Orthorhombic AgBiSeF2 from first principles

AgBiSeF2 was derived from AgBiSF2 (Cmcm) by replacing S by Se.

Our DFT code relaxed the cell in HSE06, with our DFT code's soft PAW datasets, plane waves to 420 eV, Gaussian smearing of 0.02 eV. That geometry also served for G0W0@r2SCAN (VASP). A copy was also relaxed with r2SCAN (our DFT code).

Computing times, on virtual CPUs of a shared AMD EPYC server
Method | k-points | One run
HSE06 (our DFT code) | 7×7×4 | 47 s on 8 CPUs
r2SCAN (our DFT code) | 7×7×4 | 72 s on 1 CPU
r2SCAN+D3(BJ) (GPAW) | 7×7×4 | not given
TASK (VASP) | 7×7×4 | not given
PBE0+SOC (our DFT code) | 4×4×2 | 3.2 min on 6 CPUs
G0W0@r2SCAN (VASP) | 4×4×2 | not given
One run is the wall time to compute the 10-atom cell from scratch, at fixed geometry with those k-points, plus any analysis of its bands, orbitals and charges, which differs between methods. Semilocal runs correct the energies, forces and stresses of PBE0+SOC (our DFT code) for a coarse k-mesh, and a single run's time leaves them out.

A machine-learned potential finds that this structure, once disturbed, distorts and gains at least 12 meV per atom. The G0W0@r2SCAN gap is rough, as its basis and k-mesh aren't fully converged. Spin-orbit coupling is left out of the properties listed below, though the crystal holds Bi.

Property | Method and value
Band gap (eV) | HSE06 gives 2.78, G0W0@r2SCAN gives 3.16, r2SCAN gives 2.12
Formation energy (eV/atom) | HSE06 gives −1.345, r2SCAN gives −1.401
Volume per atom (Å³) | HSE06 gives 22.24, r2SCAN gives 21.73
Harmonic-mean electron mass (m_e) | r2SCAN gives 0.497
Harmonic-mean hole mass (m_e) | r2SCAN gives 0.51

In HSE06 the gap is indirect.

At 0 K, HSE06 finds it unstable, with imaginary vibration at the zone centre (down to 25i cm⁻¹), though r2SCAN finds no imaginary vibration at the zone centre.

The crystal is orthorhombic (Cmcm). Its primitive cell in extended XYZ format, in Å:
10
Lattice="1.9741 -7.811 0 1.9741 7.811 0 0 0 7.2132" pbc="T T T"
F 1.974 -3.146 4.065
F 1.974 3.146 3.148
F 1.974 3.146 0.459
F 1.974 -3.146 6.754
Se 1.974 6.134 1.803
Se 1.974 -6.134 5.41
Ag 0 0 0
Ag 0 0 3.607
Bi 1.974 -3.689 1.803
Bi 1.974 3.689 5.41